Relaxed structures: Ta2WMoSe8

One point defect at a time was put into Ta2WMoSe8: Se vacancy (site 2 of 4); Mo-on-Se antisite (site 2 of 4); Ta vacancy. The perfect cell has 36 atoms. Its lattice was held, and the atoms relaxed.

Ta2WMoSe8 (P-6m2), relaxed in r2SCAN+rVV10:
{"group": "P-6m2", "cell": {"a": 3.378, "c": 26.049}, "sites": [["Mo", "1b", 0, 0, 0.5], ["Se", "2g", 0, 0, 0.1856], ["Se", "2g", 0, 0, 0.315], ["Se", "2h", "1/3", "2/3", 0.0629], ["Se", "2h", "1/3", "2/3", 0.4373], ["Ta", "2h", "1/3", "2/3", 0.2503], ["W", "1a", 0, 0, 0]]}

A neutral Se vacancy (site 2 of 4) in Ta2WMoSe8 (P-6m2), 36-atom cell, relaxed in r2SCAN+rVV10:
{"group": "P31m", "cell": {"a": 5.852, "c": 26.049}, "sites": [["Mo", "3c", 0, 0.3333, 0.5004], ["Se", "1a", 0, 0, 0.0621], ["Se", "1a", 0, 0, 0.4377], ["Se", "1a", 0, 0, 0.563], ["Se", "2b", "1/3", "2/3", 0.0617], ["Se", "2b", "1/3", "2/3", 0.4377], ["Se", "2b", "1/3", "2/3", 0.563], ["Se", "2b", "1/3", "2/3", 0.9369], ["Se", "3c", 0, 0.3331, 0.1854], ["Se", "3c", 0, 0.3332, 0.815], ["Se", "3c", 0, 0.3333, 0.6855], ["Se", "3c", 0, 0.3334, 0.3149], ["Ta", "1a", 0, 0, 0.2502], ["Ta", "1a", 0, 0, 0.7502], ["Ta", "2b", "1/3", "2/3", 0.2501], ["Ta", "2b", "1/3", "2/3", 0.7501], ["W", "3c", 0, 0.3256, 0.9993]]}

A neutral Se vacancy (site 2 of 4) in Ta2WMoSe8 (P-6m2), 36-atom cell, relaxed in rVV10:
{"group": "P31m", "cell": {"a": 5.935, "c": 26.146}, "sites": [["Mo", "3c", 0, 0.3333, 0.4997], ["Se", "1a", 0, 0, 0.4361], ["Se", "1a", 0, 0, 0.5633], ["Se", "1a", 0, 0, 0.9368], ["Se", "2b", "1/3", "2/3", 0.0643], ["Se", "2b", "1/3", "2/3", 0.4361], ["Se", "2b", "1/3", "2/3", 0.5633], ["Se", "2b", "1/3", "2/3", 0.9377], ["Se", "3c", 0, 0.3331, 0.8157], ["Se", "3c", 0, 0.3332, 0.1838], ["Se", "3c", 0, 0.3333, 0.3152], ["Se", "3c", 0, 0.3335, 0.6843], ["Ta", "1a", 0, 0, 0.2495], ["Ta", "1a", 0, 0, 0.7499], ["Ta", "2b", "1/3", "2/3", 0.2496], ["Ta", "2b", "1/3", "2/3", 0.7501], ["W", "3c", 0, 0.324, 0.0009]]}

A neutral Mo-on-Se antisite (site 2 of 4) in Ta2WMoSe8 (P-6m2), 36-atom cell, relaxed in r2SCAN+rVV10:
{"group": "P31m", "cell": {"a": 5.852, "c": 26.049}, "sites": [["Mo", "1a", 0, 0, 0.919], ["Mo", "3c", 0, 0.3333, 0.5038], ["Se", "1a", 0, 0, 0.0586], ["Se", "1a", 0, 0, 0.441], ["Se", "1a", 0, 0, 0.5666], ["Se", "2b", "1/3", "2/3", 0.0525], ["Se", "2b", "1/3", "2/3", 0.441], ["Se", "2b", "1/3", "2/3", 0.5665], ["Se", "2b", "1/3", "2/3", 0.9298], ["Se", "3c", 0, 0.3286, 0.8229], ["Se", "3c", 0, 0.3333, 0.3126], ["Se", "3c", 0, 0.3335, 0.183], ["Se", "3c", 0, 0.3354, 0.6935], ["Ta", "1a", 0, 0, 0.2478], ["Ta", "1a", 0, 0, 0.7567], ["Ta", "2b", "1/3", "2/3", 0.2479], ["Ta", "2b", "1/3", "2/3", 0.7582], ["W", "3c", 0, 0.3075, 0.9904]]}

A neutral Mo-on-Se antisite (site 2 of 4) in Ta2WMoSe8 (P-6m2), 36-atom cell, relaxed in rVV10:
{"group": "P31m", "cell": {"a": 5.935, "c": 26.146}, "sites": [["Mo", "1a", 0, 0, 0.0788], ["Mo", "3c", 0, 0.3333, 0.4971], ["Se", "1a", 0, 0, 0.4334], ["Se", "1a", 0, 0, 0.5608], ["Se", "1a", 0, 0, 0.9382], ["Se", "2b", "1/3", "2/3", 0.0695], ["Se", "2b", "1/3", "2/3", 0.4334], ["Se", "2b", "1/3", "2/3", 0.5609], ["Se", "2b", "1/3", "2/3", 0.9444], ["Se", "3c", 0, 0.3291, 0.1779], ["Se", "3c", 0, 0.3332, 0.6859], ["Se", "3c", 0, 0.3336, 0.8174], ["Se", "3c", 0, 0.3352, 0.3093], ["Ta", "1a", 0, 0, 0.2451], ["Ta", "1a", 0, 0, 0.7516], ["Ta", "2b", "1/3", "2/3", 0.2436], ["Ta", "2b", "1/3", "2/3", 0.7516], ["W", "3c", 0, 0.3075, 0.0076]]}

A neutral Ta vacancy in Ta2WMoSe8 (P-6m2), 36-atom cell, relaxed in r2SCAN+rVV10:
{"group": "P31m", "cell": {"a": 5.852, "c": 26.049}, "sites": [["Mo", "3c", 0, 0.3336, 0.5004], ["Se", "1a", 0, 0, 0.0624], ["Se", "1a", 0, 0, 0.4378], ["Se", "1a", 0, 0, 0.563], ["Se", "1a", 0, 0, 0.9368], ["Se", "2b", "1/3", "2/3", 0.0624], ["Se", "2b", "1/3", "2/3", 0.4377], ["Se", "2b", "1/3", "2/3", 0.5632], ["Se", "2b", "1/3", "2/3", 0.9366], ["Se", "3c", 0, 0.3302, 0.6868], ["Se", "3c", 0, 0.3304, 0.8126], ["Se", "3c", 0, 0.3333, 0.1856], ["Se", "3c", 0, 0.3333, 0.3151], ["Ta", "1a", 0, 0, 0.2504], ["Ta", "2b", "1/3", "2/3", 0.2504], ["Ta", "2b", "1/3", "2/3", 0.7496], ["W", "3c", 0, 0.3336, 0.9996]]}

A neutral Ta vacancy in Ta2WMoSe8 (P-6m2), 36-atom cell, relaxed in rVV10:
{"group": "P31m", "cell": {"a": 5.935, "c": 26.146}, "sites": [["Mo", "3c", 0, 0.3337, 0.4994], ["Se", "1a", 0, 0, 0.0642], ["Se", "1a", 0, 0, 0.4359], ["Se", "1a", 0, 0, 0.5629], ["Se", "1a", 0, 0, 0.9367], ["Se", "2b", "1/3", "2/3", 0.0644], ["Se", "2b", "1/3", "2/3", 0.4357], ["Se", "2b", "1/3", "2/3", 0.563], ["Se", "2b", "1/3", "2/3", 0.9366], ["Se", "3c", 0, 0.3292, 0.3142], ["Se", "3c", 0, 0.3293, 0.1867], ["Se", "3c", 0, 0.3333, 0.8154], ["Se", "3c", 0, 0.3333, 0.684], ["Ta", "1a", 0, 0, 0.7497], ["Ta", "2b", "1/3", "2/3", 0.2505], ["Ta", "2b", "1/3", "2/3", 0.7497], ["W", "3c", 0, 0.3337, 0.0005]]}
